Relaxed structures: Cu2OSe

In Cu2OSe, one Se atom in 8 was replaced by P, S or Sb. All runs used one cell of 32 atoms, in which the atoms and the lattice relaxed.

P substituting for Se in Cu2OSe (C2), 1 in 8, relaxed in LDA:
32
Lattice="4.2202 -4.406 5.7854 4.2202 4.406 5.7854 -4.6044 -4.406 5.7198" pbc="T T T"
Cu 1.099 -1.056 1.679
O -0.055 -2.139 2.852
Cu -1.241 -1.112 3.99
Se -0.231 -2.281 5.734
Se 2.014 -0.031 5.769
Cu -1.391 -3.35 7.415
Cu 0.83 -5.494 7.512
Cu 3.069 -3.31 7.527
Cu 0.835 -1.115 7.492
Cu 5.269 -1.112 7.548
Cu 3.076 1.123 7.519
O -2.489 -4.376 8.614
O 1.915 -4.376 8.645
O -0.316 -2.208 8.6
O 1.912 0.03 8.644
O -0.26 -6.614 8.658
O 4.083 -2.139 8.686
Cu -1.406 -1.088 9.745
Cu -1.411 -5.521 9.766
Cu 0.792 -3.282 9.766
Cu 5.172 -3.283 9.804
Cu 0.814 1.056 9.843
Cu 5.18 1.096 9.796
Cu 2.929 -1.056 9.859
Se -0.345 -6.687 11.523
Se 1.822 -4.445 11.522
Se -0.341 -2.199 11.493
Se 3.984 -2.199 11.55
P 1.822 -0.031 11.522
Se 6.234 -0.043 11.554
Cu 2.852 -3.282 13.277
O 1.729 -4.376 14.398

S substituting for Se in Cu2OSe (C2), 1 in 8, relaxed in LDA:
32
Lattice="4.2039 -4.419 5.7355 4.2039 4.419 5.7355 -4.6545 -4.419 5.7202" pbc="T T T"
Cu 1.078 -1.067 1.626
O -0.047 -2.107 2.825
Cu -1.219 -1.066 3.977
Se -0.193 -2.233 5.709
Se 1.989 -0.046 5.732
Se 4.177 2.126 5.72
Se 4.172 -2.233 5.754
Cu -1.431 -3.345 7.349
Cu 0.841 -5.56 7.478
Cu 2.99 -3.268 7.479
Cu 0.806 -1.101 7.499
Cu 5.198 -1.066 7.487
Cu 3.03 1.118 7.51
O -0.395 -2.23 8.549
O -0.281 -6.649 8.634
O -2.55 -4.377 8.561
O 1.873 -4.377 8.595
O 4.025 -2.107 8.638
O 1.875 0.042 8.622
Cu -1.482 -5.52 9.685
Cu 0.688 -3.341 9.712
Cu 5.153 -3.302 9.689
Cu -1.517 -1.141 9.706
Cu 5.192 1.151 9.72
Cu 2.901 -1.067 9.837
Cu 0.755 1.074 9.835
Se 1.764 -4.477 11.459
Se 4.005 -2.293 11.479
Se 6.193 -0.056 11.467
S 1.764 -0.049 11.459
Cu 2.84 -3.341 13.207
O 1.655 -4.377 14.324

Sb substituting for Se in Cu2OSe (C2), 1 in 8, relaxed in LDA:
32
Lattice="4.2481 -4.4474 5.8161 4.2481 4.4474 5.8161 -4.654 -4.4474 5.7645" pbc="T T T"
Cu 0.999 -1.15 1.947
O 2.124 0.032 2.935
Se -0.284 -2.347 5.809
Se 2.023 -0.044 5.803
Cu 0.766 -5.457 7.533
Cu 3.152 -3.428 7.548
Cu 0.846 -1.113 7.485
Cu 3.079 1.118 7.496
Cu 5.393 -1.189 7.559
Cu -1.338 -3.283 7.732
O -0.411 -6.531 8.627
O 1.926 -4.418 8.699
O 4.252 -2.295 8.658
O -0.198 -2.084 8.744
O 1.921 0.032 8.672
O 6.367 0.03 8.724
O 4.042 2.152 8.765
Cu 3.046 -1.15 9.66
Cu -1.454 -5.56 9.886
Cu 2.9 -5.636 9.864
Cu 0.869 -3.252 9.85
Cu 5.214 -3.329 9.927
Cu 5.141 1.019 9.875
Se -0.325 -6.794 11.562
Se 1.82 -4.487 11.594
Se -0.325 -2.184 11.596
Se 3.964 -2.184 11.591
Sb 1.82 -0.037 11.594
Se 6.271 -0.046 11.619
Cu 2.77 -3.252 13.337
Cu 4.977 -3.283 15.455
Cu 2.873 -5.457 15.655
